Crystal record: Mn2TeSe (P3m1)

This crystal was derived from Mn2SSe (P3m1; itself made from MnSe by substitution) by replacing S by Te.

PBEsol: plane-wave DFT (VASP), gave the structure
MACE-MPA-0: machine-learned potential, relaxed for itself
SCAN: meta-GGA DFT (VASP), at the PBEsol geometry

Computing times, on virtual CPUs of a shared server
Method | k-points | One run
PBEsol (VASP) | 10×10×3 | 2.5 min on 8 CPUs
SCAN (VASP) | 10×10×3 | 12 min on 8 CPUs
HSE06 (VASP) | 5×5×2 | 10 min on 16 CPUs
MACE-MPA-0 | n/a | under 1 s on 1 CPU
One run is the wall time to compute the 8-atom cell from scratch, at fixed geometry with those k-points, plus any analysis of its bands, orbitals and charges, which differs between methods.

The density of states is a broadened average over interpolated bands, and can be 20% or more from the value at the Fermi level itself. The orbitals' densities at the program's own Fermi level add up to more than the PBEsol density of states. Two such values in three are over 10% too low, and some by half. Spin-orbit coupling is left out of the properties listed below, though the crystal holds Te. The formation energy's elemental references include antiferromagnetic fcc Mn. The spins were started parallel, and another order may lie lower.

{"space_group": "P3m1 (No. 156)", "abc_angstrom": [4.266, 4.266, 13.934], "angles": [90, 90, 120], "sites": [["Te", "1a", 0, 0, 0.1948], ["Te", "1b", 0.3333, 0.6667, 0.9256], ["Mn", "1b", 0.3333, 0.6667, 0.2709], ["Mn", "1a", 0, 0, 0.4993], ["Mn", "1b", 0.3333, 0.6667, 0.7286], ["Mn", "1a", 0, 0, 0.0012], ["Se", "1b", 0.3333, 0.6667, 0.4504], ["Se", "1a", 0, 0, 0.6813]]}

Property | Method and value
Band gap (eV) | PBEsol gives 0.00, SCAN gives 0.21
Formation energy (eV/atom) | PBEsol gives −0.003, MACE-MPA-0 gives −0.265
Spin moment per atom (μB) | PBEsol gives 2.45, SCAN gives 2.50
Volume per atom (Å³) | PBEsol gives 27.46, MACE-MPA-0 gives 29.67
Bulk modulus (GPa) | MACE-MPA-0 gives 39
Density of states at E_F (states/eV per atom) | PBEsol gives 0.44

It has no band gap in PBEsol, and the states at the Fermi level are mainly Mn d. In GPAW, PBEsol gives a formation energy of 0.041 eV/atom.

At 0 K, MACE-MPA-0 finds no imaginary vibration in a supercell of 32 atoms.